Relaxed structures from a DFT study of Sn on Zr's site in ZrO2 (P21/c)

They can include metastable forms and reference structures, such as a clean host or a free molecule. Learned potentials proposed many of the starting structures, and made any amorphous part.

A periodic cell (O48SnZr23, charge +2), relaxed in r2SCAN:
72
Lattice="6.0144 -5.2253 -5.2696 6.0144 5.2253 -5.2696 3.4302 0 10.5104" pbc="T T T"
O 8.512 0.863 -7.061
Zr 10.215 -0.206 -6.765
Zr 7.364 2.405 -6.363
O 9.086 -1.793 -5.957
O 10.934 1.283 -5.401
O 6.274 -1.202 -5.203
O 11.447 -1.24 -5.13
O 6.205 4.068 -5.085
O 7.094 -3.669 -4.686
O 8.12 1.74 -4.443
Zr 9.865 2.818 -4.18
Zr 10.02 -2.311 -4.126
Zr 6.937 0.213 -3.761
Zr 12.125 0.267 -3.751
O 8.641 -0.987 -3.436
O 5.312 -3.993 -2.764
O 5.364 1.296 -2.751
O 10.546 1.34 -2.765
O 5.827 -1.369 -2.535
O 11.04 -1.314 -2.534
O 5.784 3.789 -2.448
O 7.745 -4.287 -1.909
O 12.927 0.938 -1.854
O 2.538 0.924 -1.817
O 7.713 0.866 -1.847
Zr 4.243 -0.213 -1.523
Zr 9.43 -0.218 -1.544
Zr 6.492 -2.823 -1.139
Zr 6.531 2.319 -1.087
O 3.068 -1.737 -0.81
O 8.214 -1.714 -0.831
O 8.206 3.518 -0.837
O 4.89 1.284 -0.095
O 10.095 1.284 -0.143
O 5.41 -1.268 0.095
O 10.56 -1.258 0.074
O 7.276 -3.507 0.74
O 7.26 1.711 0.8
O 12.461 1.709 0.783
Zr 8.963 -2.372 1.045
Zr 8.989 2.818 1.079
Zr 6.061 0.194 1.526
Zr 11.225 0.243 1.482
O 7.76 -0.905 1.83
O 2.706 -0.835 1.79
Sn 0.868 -0.077 1.806
O 7.797 4.321 1.83
O 12.885 -0.951 1.879
O 9.657 -3.859 2.439
O 4.481 1.376 2.504
O 9.652 1.359 2.486
O 4.974 -1.335 2.748
O 10.103 -1.281 2.657
O 10.129 3.888 2.747
O 6.806 0.89 3.43
Zr 8.531 -0.177 3.721
Zr 8.544 4.958 3.687
Zr 3.451 -0.22 3.755
Zr 10.828 -2.703 3.917
Zr 5.669 -2.82 4.157
Zr 5.634 2.397 4.152
O 7.36 -1.689 4.484
O 7.366 3.492 4.453
O 9.252 -3.753 5.01
O 4.067 1.266 5.119
O 9.208 1.329 5.128
O 4.547 -1.278 5.377
O 6.376 1.721 6.058
Zr 8.131 -2.347 6.379
Zr 8.076 2.792 6.363
Zr 5.194 0.207 6.772
O 6.919 -0.886 7.095

A periodic cell (O48SnZr23, charge +2), relaxed in HSE06:
72
Lattice="6.0144 -5.2253 -5.2696 6.0144 5.2253 -5.2696 3.4302 0 10.5104" pbc="T T T"
O 8.542 0.864 -7.107
Zr 10.2 -0.26 -6.762
Zr 7.348 2.373 -6.393
O 8.997 -1.843 -5.933
O 10.905 1.297 -5.417
O 6.272 -1.302 -5.169
O 11.372 -1.256 -5.151
O 6.195 3.913 -5.166
O 8.098 1.722 -4.501
Zr 9.784 2.829 -4.193
Zr 9.916 -2.351 -4.081
Zr 6.925 0.218 -3.756
Zr 12.092 0.248 -3.785
O 7.994 -3.51 -3.519
O 8.667 -0.854 -3.439
O 5.341 1.333 -2.756
O 10.542 1.356 -2.791
O 5.413 -3.976 -2.735
O 5.78 -1.335 -2.542
O 10.98 -1.332 -2.53
O 5.812 3.877 -2.514
O 7.98 -3.942 -2.11
O 7.706 0.955 -1.894
O 12.91 0.969 -1.947
O 2.489 0.905 -1.789
Zr 9.392 -0.188 -1.552
Zr 14.542 -0.237 -1.593
Zr 4.202 -0.193 -1.538
Zr 6.415 -2.748 -1.12
Zr 6.5 2.378 -1.116
O 3.031 -1.722 -0.803
O 8.127 -1.603 -0.782
O 8.161 3.621 -0.798
O 10.11 1.287 -0.162
O 4.905 1.285 -0.114
O 5.368 -1.277 0.091
O 10.517 -1.278 0.083
O 7.329 -3.64 0.56
O 12.487 1.641 0.732
O 7.291 1.687 0.729
Zr 8.944 -2.387 1.009
Zr 8.971 2.841 1.069
Sn 0.764 0.025 1.501
Zr 6.087 0.22 1.494
Zr 11.225 0.215 1.481
O 2.554 -0.871 1.843
O 7.719 -0.98 1.851
O 12.881 -0.983 1.9
O 7.742 4.281 1.85
O 9.627 -3.875 2.435
O 4.568 1.348 2.493
O 9.663 1.333 2.457
O 4.922 -1.333 2.735
O 10.083 -1.335 2.684
O 10.09 3.881 2.722
O 6.862 0.913 3.381
Zr 3.466 -0.247 3.713
Zr 8.519 -0.214 3.704
Zr 10.705 -2.762 3.993
Zr 5.659 -2.846 4.136
Zr 5.643 2.387 4.142
O 7.359 -1.714 4.49
O 7.311 3.542 4.482
O 9.413 -3.978 5.133
O 4.077 1.252 5.094
O 9.206 1.253 5.11
O 4.537 -1.286 5.361
O 6.383 1.682 6.032
Zr 8.124 -2.386 6.346
Zr 8.057 2.78 6.346
Zr 5.185 0.197 6.771
O 6.889 -0.919 7.093

A periodic cell (O48SnZr23), relaxed in HSE06:
72
Lattice="6.0144 -5.2253 -5.2696 6.0144 5.2253 -5.2696 3.4302 0 10.5104" pbc="T T T"
O 8.542 0.888 -7.097
Zr 10.252 -0.229 -6.802
Zr 7.337 -2.845 -6.375
Zr 7.354 2.4 -6.371
O 9.066 -1.745 -6.07
O 10.933 1.267 -5.415
O 6.24 -1.254 -5.15
O 11.387 -1.276 -5.157
O 6.255 4.011 -5.122
O 8.072 -3.512 -4.467
O 8.104 1.735 -4.467
Zr 9.806 -2.411 -4.174
Zr 9.827 2.834 -4.179
Zr 12.069 0.215 -3.759
Zr 6.918 0.223 -3.742
O 8.637 -0.884 -3.45
O 5.377 -3.915 -2.791
O 5.35 1.348 -2.76
O 10.499 1.341 -2.778
O 5.81 -1.357 -2.52
O 10.964 -1.348 -2.53
O 5.834 3.884 -2.521
O 12.817 0.877 -1.853
O 7.684 -4.354 -1.83
O 2.526 0.881 -1.837
O 7.672 0.874 -1.835
Zr 14.55 -0.199 -1.555
Zr 4.244 -0.222 -1.539
Zr 9.401 -0.219 -1.549
Zr 6.493 -2.834 -1.115
Zr 6.494 2.389 -1.104
O 3.06 -1.732 -0.811
O 8.217 -1.737 -0.822
O 8.217 3.486 -0.817
O 4.919 1.262 -0.128
O 10.071 1.267 -0.141
O 5.387 -1.272 0.111
O 10.541 -1.268 0.101
O 7.24 -3.49 0.791
O 7.243 1.733 0.797
O 12.396 1.73 0.78
Zr 8.966 -2.39 1.082
Zr 8.965 2.836 1.089
Zr 6.055 0.217 1.517
Zr 11.21 0.221 1.509
Sn 0.921 0.183 1.572
O 2.643 -0.877 1.82
O 7.779 -0.878 1.809
O 12.925 -0.892 1.814
O 7.778 4.349 1.804
O 9.645 -3.881 2.477
O 4.491 1.342 2.503
O 9.646 1.345 2.491
O 4.948 -1.346 2.745
O 10.101 -1.343 2.732
O 10.101 3.884 2.741
O 6.814 0.882 3.422
Zr 3.401 -0.221 3.739
Zr 8.535 -0.215 3.714
Zr 5.627 -2.837 4.148
Zr 5.635 2.397 4.146
O 7.347 -1.731 4.436
O 7.371 3.49 4.44
O 9.185 -3.93 5.083
O 4.065 1.27 5.128
O 9.214 1.288 5.118
O 4.524 -1.269 5.378
O 6.389 1.736 6.049
Zr 8.114 -2.402 6.333
Zr 8.107 2.841 6.346
Zr 5.207 0.22 6.778
O 6.923 -0.886 7.067

A periodic cell (O48SnZr23, charge -1, net moment 1 μB), relaxed in HSE06:
72
Lattice="6.0144 -5.2253 -5.2696 6.0144 5.2253 -5.2696 3.4302 0 10.5104" pbc="T T T"
O 8.518 0.867 -7.094
Zr 10.265 -0.213 -6.815
Zr 7.348 -2.834 -6.377
Zr 7.34 2.402 -6.377
O 9.072 -1.713 -6.086
O 10.941 1.257 -5.376
O 6.195 3.89 -5.239
O 6.248 -1.257 -5.149
O 11.406 -1.268 -5.148
O 8.112 -3.427 -4.492
O 8.098 1.749 -4.464
Zr 9.821 -2.381 -4.189
Zr 9.847 2.818 -4.178
Zr 6.917 0.222 -3.749
Zr 12.07 0.219 -3.746
O 8.653 -0.858 -3.45
O 5.351 1.321 -2.773
O 10.5 1.347 -2.763
O 5.285 -3.831 -2.692
O 5.842 -1.333 -2.52
O 10.962 -1.335 -2.52
O 5.76 3.816 -2.483
O 12.82 0.882 -1.853
O 7.712 -4.329 -1.778
O 2.533 0.881 -1.838
O 7.679 0.888 -1.837
Zr 14.561 -0.209 -1.559
Zr 4.25 -0.232 -1.547
Zr 9.395 -0.216 -1.544
Zr 6.485 -2.84 -1.11
Zr 6.481 2.382 -1.108
O 3.06 -1.734 -0.81
O 8.213 -1.721 -0.817
O 8.211 3.492 -0.818
O 4.92 1.263 -0.135
O 10.072 1.273 -0.139
O 5.387 -1.27 0.109
O 10.533 -1.264 0.108
O 7.24 -3.481 0.809
O 7.245 1.731 0.799
O 12.394 1.736 0.786
Zr 8.968 -2.389 1.082
Zr 8.965 2.838 1.081
Zr 6.058 0.22 1.522
Zr 11.212 0.226 1.514
Sn 0.99 0.185 1.57
O 7.783 -0.877 1.809
O 12.925 -0.876 1.792
O 7.779 4.345 1.806
O 2.739 -0.896 1.855
O 9.662 -3.888 2.451
O 4.497 1.349 2.495
O 9.634 1.352 2.485
O 10.095 -1.342 2.731
O 10.118 3.887 2.705
O 5.009 -1.346 2.755
O 6.822 0.895 3.416
Zr 3.414 -0.226 3.745
Zr 8.534 -0.222 3.719
Zr 5.63 2.401 4.143
Zr 5.642 -2.835 4.152
O 7.333 -1.704 4.449
O 7.308 3.523 4.439
O 9.133 -3.869 5.005
O 4.075 1.276 5.127
O 9.21 1.256 5.115
O 4.523 -1.266 5.369
O 6.397 1.726 6.04
Zr 8.134 -2.416 6.344
Zr 8.107 2.843 6.333
Zr 5.216 0.218 6.771
O 6.929 -0.894 7.073

A periodic cell (O48SnZr23, charge -2), relaxed in HSE06:
72
Lattice="6.0144 -5.2253 -5.2696 6.0144 5.2253 -5.2696 3.4302 0 10.5104" pbc="T T T"
O 8.479 0.826 -7.075
Zr 10.268 -0.216 -6.817
Zr 7.351 -2.834 -6.365
Zr 7.323 2.391 -6.378
O 9.071 -1.704 -6.098
O 10.938 1.23 -5.334
O 6.115 3.781 -5.348
O 6.251 -1.272 -5.144
O 11.417 -1.273 -5.13
O 8.127 -3.343 -4.496
O 8.077 1.772 -4.441
Zr 9.827 -2.373 -4.191
Zr 9.859 2.798 -4.168
Zr 6.91 0.208 -3.75
Zr 12.058 0.212 -3.728
O 8.67 -0.83 -3.452
O 5.339 1.274 -2.776
O 10.486 1.345 -2.738
O 5.177 -3.766 -2.601
O 5.866 -1.333 -2.521
O 10.952 -1.334 -2.508
O 5.656 3.72 -2.436
O 2.53 0.861 -1.826
O 7.667 0.873 -1.822
O 12.803 0.863 -1.838
O 7.728 -4.331 -1.686
Zr 14.557 -0.224 -1.557
Zr 4.252 -0.25 -1.546
Zr 9.386 -0.22 -1.531
Zr 6.471 -2.86 -1.099
Zr 6.462 2.361 -1.101
O 3.053 -1.753 -0.808
O 8.207 -1.729 -0.81
O 8.205 3.467 -0.824
O 4.911 1.246 -0.126
O 10.061 1.267 -0.125
O 5.389 -1.283 0.105
O 10.518 -1.27 0.116
O 7.232 1.728 0.819
O 12.377 1.741 0.807
O 7.218 -3.462 0.854
Zr 8.964 -2.4 1.091
Zr 8.961 2.826 1.078
Sn 1.017 0.158 1.539
Zr 6.045 0.201 1.538
Zr 11.205 0.215 1.522
O 7.791 -0.867 1.807
O 12.916 -0.866 1.773
O 7.779 4.343 1.806
O 2.867 -0.885 1.875
O 9.666 -3.904 2.443
O 9.615 1.349 2.491
O 4.5 1.352 2.506
O 10.086 -1.356 2.734
O 10.131 3.877 2.675
O 5.085 -1.362 2.772
O 6.82 0.888 3.428
Zr 8.53 -0.237 3.731
Zr 3.41 -0.231 3.754
Zr 5.643 -2.841 4.163
Zr 5.618 2.396 4.151
O 7.239 3.542 4.443
O 7.325 -1.704 4.464
O 9.087 -3.839 4.951
O 9.201 1.211 5.126
O 4.079 1.272 5.143
O 4.517 -1.274 5.365
O 6.394 1.715 6.051
Zr 8.095 2.83 6.332
Zr 8.145 -2.441 6.361
Zr 5.211 0.203 6.776
O 6.935 -0.905 7.077

A periodic cell (O48SnZr23, charge +1, net moment 1 μB), relaxed in HSE06:
72
Lattice="6.0144 -5.2253 -5.2696 6.0144 5.2253 -5.2696 3.4302 0 10.5104" pbc="T T T"
O 8.531 0.89 -7.107
Zr 10.22 -0.224 -6.796
Zr 7.349 2.393 -6.371
O 9.063 -1.738 -6.036
O 10.935 1.277 -5.423
O 6.262 -1.28 -5.156
O 11.419 -1.253 -5.157
O 6.229 3.987 -5.111
O 8.148 -3.599 -4.482
O 8.112 1.705 -4.473
Zr 9.948 -2.343 -4.162
Zr 9.821 2.828 -4.188
Zr 12.1 0.25 -3.755
Zr 6.916 0.209 -3.747
O 8.613 -0.982 -3.441
O 5.36 -3.93 -2.802
O 5.355 1.327 -2.757
O 10.507 1.341 -2.785
O 5.797 -1.365 -2.525
O 10.992 -1.325 -2.535
O 5.807 3.859 -2.505
O 7.69 -4.315 -1.895
O 7.692 0.873 -1.861
O 12.84 0.909 -1.859
O 2.509 0.894 -1.762
Zr 4.239 -0.224 -1.529
Zr 9.408 -0.222 -1.55
Zr 14.549 -0.199 -1.545
Zr 6.487 -2.824 -1.125
Zr 6.517 2.369 -1.114
O 3.055 -1.743 -0.812
O 8.206 -1.715 -0.816
O 8.211 3.508 -0.828
O 4.913 1.28 -0.122
O 10.071 1.273 -0.149
O 5.38 -1.263 0.105
O 10.539 -1.263 0.088
O 7.257 -3.493 0.761
O 7.244 1.731 0.785
O 12.399 1.728 0.77
Zr 8.963 -2.379 1.062
Zr 8.961 2.841 1.09
Zr 6.058 0.214 1.518
Zr 11.208 0.231 1.496
Sn 0.844 0.088 1.616
O 2.626 -0.869 1.798
O 7.768 -0.885 1.815
O 12.914 -0.902 1.825
O 7.786 4.353 1.816
O 9.647 -3.867 2.471
O 4.507 1.367 2.501
O 9.643 1.351 2.484
O 4.929 -1.335 2.742
O 10.095 -1.329 2.712
O 10.098 3.891 2.753
O 6.814 0.887 3.422
Zr 3.398 -0.206 3.727
Zr 8.522 -0.204 3.709
Zr 5.622 -2.826 4.145
Zr 10.734 -2.794 4.073
Zr 5.636 2.396 4.155
O 7.347 -1.718 4.447
O 7.364 3.493 4.451
O 9.237 -3.922 5.096
O 4.059 1.271 5.121
O 9.209 1.272 5.125
O 4.519 -1.264 5.383
O 6.365 1.726 6.066
Zr 8.101 -2.398 6.331
Zr 8.076 2.812 6.352
Zr 5.188 0.203 6.786
O 6.909 -0.877 7.084

A periodic cell (O48SnZr23, charge +2), relaxed in DD-RSH-CAM:
72
Lattice="6.0144 -5.2253 -5.2696 6.0144 5.2253 -5.2696 3.4302 0 10.5104" pbc="T T T"
O 8.563 0.89 -7.135
Zr 10.2 -0.259 -6.761
Zr 7.352 2.37 -6.396
O 8.988 -1.825 -5.915
O 10.921 1.3 -5.427
O 6.25 -1.302 -5.158
O 6.178 3.91 -5.15
O 11.354 -1.249 -5.139
O 8.119 1.691 -4.529
Zr 9.781 2.829 -4.189
Zr 9.909 -2.347 -4.074
Zr 6.927 0.223 -3.758
Zr 12.096 0.252 -3.786
O 8.02 -3.552 -3.531
O 8.645 -0.876 -3.412
O 5.356 1.331 -2.769
O 10.557 1.356 -2.8
O 5.435 -3.981 -2.747
O 5.765 -1.338 -2.537
O 10.96 -1.334 -2.519
O 5.799 3.882 -2.504
O 8.003 -3.917 -2.125
O 12.921 0.988 -1.966
O 7.717 0.973 -1.914
O 2.508 0.924 -1.817
Zr 14.532 -0.237 -1.587
Zr 4.2 -0.196 -1.54
Zr 9.386 -0.189 -1.549
Zr 6.419 -2.746 -1.123
Zr 6.505 2.377 -1.115
O 3.01 -1.691 -0.772
O 8.116 -1.586 -0.758
O 8.152 3.629 -0.775
O 10.127 1.287 -0.173
O 4.923 1.282 -0.125
O 5.356 -1.281 0.099
O 10.501 -1.279 0.094
O 7.335 -3.648 0.549
O 12.501 1.622 0.706
O 7.302 1.672 0.71
Zr 8.939 -2.387 1.014
Zr 8.964 2.842 1.073
Sn 0.765 0.021 1.5
Zr 6.096 0.222 1.489
Zr 11.231 0.217 1.478
O 7.711 -0.991 1.869
O 12.868 -1.002 1.918
O 2.529 -0.9 1.875
O 7.731 4.272 1.868
O 9.644 -3.873 2.426
O 9.684 1.335 2.446
O 4.587 1.347 2.48
O 4.906 -1.333 2.74
O 10.069 -1.33 2.695
O 10.071 3.886 2.738
O 6.879 0.934 3.356
Zr 3.456 -0.25 3.714
Zr 8.514 -0.216 3.705
Zr 10.711 -2.759 3.989
Zr 5.662 -2.844 4.132
Zr 5.646 2.385 4.135
O 7.339 -1.691 4.511
O 7.296 3.559 4.502
O 9.433 -3.983 5.121
O 4.091 1.254 5.081
O 9.224 1.253 5.097
O 4.516 -1.284 5.374
O 6.401 1.655 6.002
Zr 8.114 -2.384 6.347
Zr 8.048 2.778 6.347
Zr 5.185 0.198 6.768
O 6.873 -0.939 7.116

A periodic cell (O48SnZr23), relaxed in DD-RSH-CAM:
72
Lattice="6.0144 -5.2253 -5.2696 6.0144 5.2253 -5.2696 3.4302 0 10.5104" pbc="T T T"
O 8.562 0.915 -7.127
Zr 10.247 -0.232 -6.801
Zr 7.344 -2.848 -6.376
Zr 7.363 2.397 -6.374
O 9.048 -1.717 -6.041
O 10.951 1.269 -5.43
O 6.221 -1.255 -5.136
O 11.368 -1.279 -5.141
O 6.241 4.013 -5.103
O 8.089 -3.544 -4.495
O 8.123 1.705 -4.498
Zr 9.799 -2.409 -4.173
Zr 9.819 2.837 -4.177
Zr 12.076 0.217 -3.759
Zr 6.925 0.225 -3.744
O 8.618 -0.914 -3.42
O 5.395 -3.918 -2.809
O 5.368 1.344 -2.775
O 10.517 1.339 -2.793
O 5.792 -1.355 -2.506
O 10.945 -1.345 -2.514
O 5.816 3.888 -2.504
O 7.7 -4.326 -1.862
O 2.545 0.908 -1.866
O 7.691 0.904 -1.865
O 12.837 0.906 -1.883
Zr 14.545 -0.2 -1.551
Zr 4.238 -0.226 -1.538
Zr 9.394 -0.222 -1.547
Zr 6.499 -2.837 -1.116
Zr 6.5 2.387 -1.106
O 3.043 -1.704 -0.781
O 8.198 -1.708 -0.793
O 8.198 3.515 -0.788
O 10.09 1.27 -0.156
O 4.937 1.264 -0.143
O 5.368 -1.275 0.126
O 10.522 -1.271 0.117
O 7.259 -3.519 0.761
O 7.262 1.704 0.766
O 12.414 1.701 0.75
Zr 8.959 -2.388 1.084
Zr 8.958 2.839 1.091
Zr 6.063 0.219 1.516
Zr 11.217 0.223 1.507
Sn 0.926 0.185 1.572
O 2.617 -0.905 1.847
O 7.761 -0.908 1.839
O 12.907 -0.92 1.844
O 7.76 4.32 1.836
O 9.664 -3.884 2.462
O 4.509 1.339 2.488
O 9.665 1.342 2.476
O 10.083 -1.34 2.746
O 4.928 -1.343 2.76
O 10.083 3.887 2.757
O 6.834 0.912 3.391
Zr 3.391 -0.223 3.739
Zr 8.529 -0.217 3.716
Zr 5.634 -2.838 4.146
Zr 5.642 2.395 4.145
O 7.328 -1.701 4.466
O 7.353 3.52 4.471
O 9.201 -3.924 5.066
O 4.084 1.272 5.111
O 9.233 1.293 5.103
O 4.505 -1.27 5.392
O 6.41 1.708 6.02
Zr 8.108 -2.401 6.333
Zr 8.102 2.845 6.349
Zr 5.215 0.223 6.776
O 6.904 -0.915 7.096

A periodic cell (O48SnZr23, charge -1, net moment 1 μB), relaxed in DD-RSH-CAM:
72
Lattice="6.0144 -5.2253 -5.2696 6.0144 5.2253 -5.2696 3.4302 0 10.5104" pbc="T T T"
O 8.535 0.896 -7.123
Zr 10.26 -0.213 -6.815
Zr 7.353 -2.834 -6.38
Zr 7.342 2.4 -6.379
O 9.054 -1.68 -6.058
O 10.959 1.259 -5.388
O 6.178 3.878 -5.234
O 6.233 -1.26 -5.134
O 11.391 -1.269 -5.135
O 8.132 -3.454 -4.52
O 8.117 1.719 -4.493
Zr 9.817 -2.377 -4.186
Zr 9.841 2.819 -4.177
Zr 6.921 0.223 -3.75
Zr 12.076 0.221 -3.749
O 8.634 -0.887 -3.419
O 5.367 1.318 -2.786
O 10.516 1.344 -2.777
O 5.307 -3.833 -2.703
O 5.825 -1.329 -2.506
O 10.947 -1.332 -2.506
O 5.74 3.812 -2.468
O 2.55 0.906 -1.866
O 7.696 0.915 -1.864
O 12.836 0.908 -1.88
O 7.731 -4.302 -1.81
Zr 14.555 -0.212 -1.554
Zr 4.244 -0.234 -1.545
Zr 9.39 -0.217 -1.541
Zr 6.492 -2.84 -1.112
Zr 6.485 2.379 -1.11
O 3.043 -1.709 -0.783
O 8.196 -1.695 -0.789
O 8.193 3.518 -0.789
O 10.089 1.276 -0.153
O 4.936 1.264 -0.147
O 5.37 -1.272 0.123
O 10.516 -1.265 0.121
O 7.259 -3.507 0.782
O 7.262 1.704 0.772
O 12.412 1.71 0.759
Zr 8.964 -2.386 1.085
Zr 8.96 2.841 1.084
Zr 6.064 0.221 1.521
Zr 11.217 0.23 1.51
Sn 1.002 0.191 1.572
O 7.766 -0.904 1.838
O 12.909 -0.899 1.817
O 7.762 4.319 1.836
O 2.715 -0.931 1.888
O 9.678 -3.889 2.437
O 4.513 1.346 2.481
O 9.649 1.35 2.472
O 10.08 -1.339 2.744
O 10.102 3.89 2.717
O 4.995 -1.342 2.769
O 6.84 0.92 3.389
Zr 3.409 -0.229 3.748
Zr 8.529 -0.225 3.724
Zr 5.648 -2.835 4.149
Zr 5.636 2.399 4.139
O 7.317 -1.68 4.477
O 7.286 3.551 4.467
O 9.144 -3.859 4.987
O 4.092 1.278 5.112
O 9.227 1.252 5.102
O 4.506 -1.267 5.38
O 6.414 1.7 6.012
Zr 8.129 -2.415 6.346
Zr 8.101 2.844 6.335
Zr 5.22 0.22 6.769
O 6.913 -0.919 7.1

A periodic cell (O48SnZr23, charge -2), relaxed in DD-RSH-CAM:
72
Lattice="6.0144 -5.2253 -5.2696 6.0144 5.2253 -5.2696 3.4302 0 10.5104" pbc="T T T"
O 8.497 0.857 -7.109
Zr 10.258 -0.213 -6.816
Zr 7.356 -2.834 -6.368
Zr 7.323 2.39 -6.382
O 9.051 -1.66 -6.063
O 10.96 1.232 -5.341
O 6.237 -1.283 -5.126
O 11.402 -1.275 -5.114
O 8.158 -3.377 -4.532
O 8.096 1.734 -4.476
Zr 9.824 -2.365 -4.186
Zr 9.852 2.794 -4.173
Zr 6.912 0.206 -3.748
Zr 12.067 0.213 -3.73
O 8.648 -0.865 -3.418
O 5.355 1.267 -2.79
O 10.504 1.342 -2.754
O 5.19 -3.758 -2.597
O 5.85 -1.325 -2.506
O 10.937 -1.328 -2.494
O 5.625 3.706 -2.415
O 2.548 0.894 -1.857
O 7.686 0.905 -1.852
O 12.822 0.894 -1.867
O 7.754 -4.291 -1.728
Zr 14.55 -0.229 -1.559
Zr 4.246 -0.252 -1.546
Zr 9.378 -0.221 -1.529
Zr 6.479 -2.855 -1.098
Zr 6.467 2.356 -1.101
O 3.033 -1.722 -0.781
O 8.189 -1.696 -0.78
O 8.184 3.502 -0.791
O 4.929 1.247 -0.14
O 10.079 1.274 -0.143
O 5.368 -1.287 0.121
O 10.499 -1.268 0.133
O 7.24 -3.496 0.821
O 7.253 1.696 0.791
O 12.4 1.711 0.775
Zr 8.957 -2.396 1.092
Zr 8.954 2.827 1.081
Sn 1.054 0.166 1.542
Zr 6.054 0.204 1.539
Zr 11.207 0.225 1.518
O 7.771 -0.901 1.84
O 12.896 -0.888 1.798
O 7.76 4.31 1.838
O 2.846 -0.934 1.917
O 9.683 -3.902 2.423
O 4.518 1.348 2.491
O 9.628 1.349 2.478
O 10.072 -1.352 2.749
O 10.114 3.885 2.682
O 5.076 -1.354 2.79
O 6.839 0.917 3.402
Zr 8.522 -0.243 3.736
Zr 3.41 -0.234 3.761
Zr 5.622 2.396 4.143
Zr 5.653 -2.839 4.158
O 7.31 -1.677 4.493
O 7.209 3.578 4.477
O 9.098 -3.831 4.93
O 9.222 1.199 5.111
O 4.097 1.275 5.129
O 9.514 3.749 5.15
O 4.498 -1.274 5.376
O 6.413 1.686 6.018
Zr 8.082 2.827 6.337
Zr 8.137 -2.44 6.365
Zr 5.215 0.205 6.775
O 6.916 -0.933 7.107

A periodic cell (O48SnZr23, charge +1, net moment 1 μB), relaxed in DD-RSH-CAM:
72
Lattice="6.0144 -5.2253 -5.2696 6.0144 5.2253 -5.2696 3.4302 0 10.5104" pbc="T T T"
O 8.548 0.914 -7.136
Zr 10.211 -0.226 -6.791
Zr 7.356 2.39 -6.375
O 9.048 -1.718 -6.006
O 10.951 1.281 -5.437
O 6.25 -1.282 -5.148
O 11.406 -1.251 -5.14
O 6.213 3.987 -5.089
O 8.158 -3.628 -4.492
O 8.131 1.68 -4.504
Zr 9.95 -2.332 -4.153
Zr 9.815 2.833 -4.187
Zr 6.927 0.208 -3.753
Zr 12.109 0.258 -3.756
O 8.607 -0.998 -3.413
O 5.372 -3.94 -2.819
O 5.375 1.322 -2.773
O 10.527 1.343 -2.798
O 5.782 -1.365 -2.515
O 10.979 -1.319 -2.523
O 5.787 3.859 -2.487
O 7.697 -4.299 -1.92
O 7.71 0.898 -1.889
O 12.861 0.938 -1.887
O 2.523 0.918 -1.792
Zr 4.232 -0.226 -1.531
Zr 9.403 -0.223 -1.547
Zr 14.546 -0.2 -1.54
Zr 6.493 -2.828 -1.131
Zr 6.521 2.363 -1.115
O 3.037 -1.716 -0.785
O 8.187 -1.688 -0.791
O 8.192 3.53 -0.798
O 10.089 1.277 -0.163
O 4.923 1.286 -0.134
O 5.363 -1.264 0.117
O 10.523 -1.265 0.099
O 7.276 -3.516 0.731
O 12.421 1.701 0.74
O 7.26 1.705 0.758
Zr 8.956 -2.374 1.06
Zr 8.955 2.845 1.094
Zr 6.059 0.217 1.515
Zr 11.214 0.234 1.491
Sn 0.839 0.071 1.631
O 2.599 -0.903 1.831
O 7.749 -0.909 1.842
O 7.769 4.33 1.846
O 12.894 -0.932 1.855
O 9.664 -3.865 2.455
O 9.661 1.348 2.469
O 4.522 1.368 2.487
O 10.08 -1.327 2.723
O 4.911 -1.33 2.756
O 10.082 3.895 2.769
O 6.833 0.915 3.393
Zr 3.388 -0.209 3.73
Zr 8.516 -0.205 3.711
Zr 5.628 -2.825 4.143
Zr 10.738 -2.796 4.062
Zr 5.641 2.393 4.152
O 7.33 -1.69 4.474
O 7.346 3.52 4.481
O 9.26 -3.919 5.08
O 4.075 1.274 5.106
O 9.227 1.276 5.109
O 4.501 -1.266 5.398
O 6.385 1.699 6.036
Zr 8.102 -2.398 6.329
Zr 8.069 2.811 6.356
Zr 5.195 0.205 6.784
O 6.894 -0.906 7.107
